Crystal record: CoNi3Ag4Cu8 (P3m1)

This crystal was derived from CoAgCu2 (P3m1; itself made from Ag by substitution) by replacing 75% of the Co by Ni in an ordered pattern.

Method
Our DFT code relaxed the cell in r2SCAN, with our DFT code's soft PAW datasets, plane waves to 500 eV, Gaussian smearing of 0.1 eV. A copy was also relaxed with PBEsol (our DFT code) and the machine-learned potential PET-OMat-S.

Computing times, on virtual CPUs of a shared Intel Xeon (Granite Rapids) server
Method | k-points | One run
r2SCAN (our DFT code) | 7×7×4 | 2.9 min on 16 CPUs
r2SCAN (VASP) | 7×7×4 | not given
PBEsol (our DFT code) | 7×7×4 | 2.1 min on 16 CPUs
PET-OMat-S | n/a | under 1 s on 1 CPU
One run is the wall time to compute the 16-atom cell from scratch, at fixed geometry with those k-points, plus any analysis of its bands, orbitals and charges, which differs between methods.

r2SCAN tends to overstate a metal's moments. The density of states is a broadened average over interpolated bands, and can be 20% or more from the value at the Fermi level itself. The spins were started parallel, and another order may lie lower.

Structure
The crystal is trigonal, P3m1 (No. 156), with a = 5.286 Å, c = 8.500 Å. Its sites are Ni 3d (0.3310, 0.1655, 0.233); Co 1b (1/3, 2/3, 0.232); Cu 3d (0.1659, 0.3318, 0.001), 1c (2/3, 1/3, 0.003), 1a (0, 0, 0.767), 3d (0.5005, 0.0010, 0.767); Ag 3d (0.1665, 0.3330, 0.500), 1c (2/3, 1/3, 0.495).

Properties
Property | Method and value
Formation energy (eV/atom) | r2SCAN gives 0.192, PBEsol gives 0.181, PET-OMat-S gives 0.171
Spin moment per atom (μB) | r2SCAN gives 0.22, PBEsol gives 0.17
Volume per atom (Å³) | r2SCAN gives 12.86, PBEsol gives 12.57, PET-OMat-S gives 13.16
Bulk modulus (GPa) | PET-OMat-S gives 134
Density of states within 0.4 eV of E_F (states/eV per atom) | r2SCAN gives 0.56, PBEsol gives 0.70

It has no band gap in r2SCAN.

Stability
At 0 K, PET-OMat-S finds no imaginary vibration in a supercell of 64 atoms. In r2SCAN it is unstable against its elements.